Relaxed structures: ZrCoBi

A uniaxial stress strained ZrCoBi along [001]. Positive strain is tensile. The atoms and the rest of the lattice relaxed, so that the only stress is the imposed one.

ZrCoBi (F-43m), -0.5% uniaxial strain along [001], relaxed in PBEsol (VASP):
{"group": "I-4m2", "cell": {"a": 4.346, "c": 6.109}, "sites": [["Bi", "2b", 0, 0, 0.5], ["Co", "2d", 0, 0.5, 0.75], ["Zr", "2a", 0, 0, 0]]}

ZrCoBi (F-43m), -0.5% uniaxial strain along [001], relaxed in r2SCAN (GPAW):
{"group": "I-4m2", "cell": {"a": 4.377, "c": 6.153}, "sites": [["Bi", "2b", 0, 0, 0.5], ["Co", "2c", 0, 0.5, 0.25], ["Zr", "2a", 0, 0, 0]]}

ZrCoBi (F-43m), -0.5% uniaxial strain along [001], relaxed in PBE (CP2K):
{"group": "I-4m2", "cell": {"a": 4.427, "c": 6.223}, "sites": [["Bi", "2b", 0, 0, 0.5], ["Co", "2d", 0, 0.5, 0.75], ["Zr", "2a", 0, 0, 0]]}

ZrCoBi (F-43m), -1% uniaxial strain along [001], relaxed in PBEsol (VASP):
{"group": "I-4m2", "cell": {"a": 4.351, "c": 6.079}, "sites": [["Bi", "2b", 0, 0, 0.5], ["Co", "2d", 0, 0.5, 0.75], ["Zr", "2a", 0, 0, 0]]}

ZrCoBi (F-43m), -1% uniaxial strain along [001], relaxed in r2SCAN (GPAW):
{"group": "I-4m2", "cell": {"a": 4.382, "c": 6.122}, "sites": [["Bi", "2b", 0, 0, 0.5], ["Co", "2d", 0, 0.5, 0.75], ["Zr", "2a", 0, 0, 0]]}

ZrCoBi (F-43m), -1% uniaxial strain along [001], relaxed in PBE (CP2K):
{"group": "I-4m2", "cell": {"a": 4.432, "c": 6.192}, "sites": [["Bi", "2b", 0, 0, 0.5], ["Co", "2d", 0, 0.5, 0.75], ["Zr", "2a", 0, 0, 0]]}

ZrCoBi (F-43m), -1.5% uniaxial strain along [001], relaxed in PBEsol (VASP):
{"group": "I-4m2", "cell": {"a": 4.356, "c": 6.048}, "sites": [["Bi", "2b", 0, 0, 0.5], ["Co", "2c", 0, 0.5, 0.25], ["Zr", "2a", 0, 0, 0]]}

ZrCoBi (F-43m), -1.5% uniaxial strain along [001], relaxed in PBE (GPAW):
{"group": "I-4m2", "cell": {"a": 4.41, "c": 6.123}, "sites": [["Bi", "2b", 0, 0, 0.5], ["Co", "2d", 0, 0.5, 0.75], ["Zr", "2a", 0, 0, 0]]}

ZrCoBi (F-43m), -1.5% uniaxial strain along [001], relaxed in r2SCAN (GPAW):
{"group": "I-4m2", "cell": {"a": 4.386, "c": 6.091}, "sites": [["Bi", "2b", 0, 0, 0.5], ["Co", "2d", 0, 0.5, 0.75], ["Zr", "2a", 0, 0, 0]]}

ZrCoBi (F-43m), -1.5% uniaxial strain along [001], other dimensions held, relaxed in PBEsol (VASP):
{"group": "I-4m2", "cell": {"a": 4.342, "c": 6.048}, "sites": [["Bi", "2b", 0, 0, 0.5], ["Co", "2c", 0, 0.5, 0.25], ["Zr", "2a", 0, 0, 0]]}

ZrCoBi (F-43m), -1.5% uniaxial strain along [001], other dimensions held, relaxed in r2SCAN (GPAW):
{"group": "I-4m2", "cell": {"a": 4.373, "c": 6.091}, "sites": [["Bi", "2b", 0, 0, 0.5], ["Co", "2d", 0, 0.5, 0.75], ["Zr", "2a", 0, 0, 0]]}

ZrCoBi (F-43m), -1.5% uniaxial strain along [001], other dimensions held, relaxed in PBE (CP2K):
{"group": "I-4m2", "cell": {"a": 4.423, "c": 6.161}, "sites": [["Bi", "2b", 0, 0, 0.5], ["Co", "2d", 0, 0.5, 0.75], ["Zr", "2a", 0, 0, 0]]}
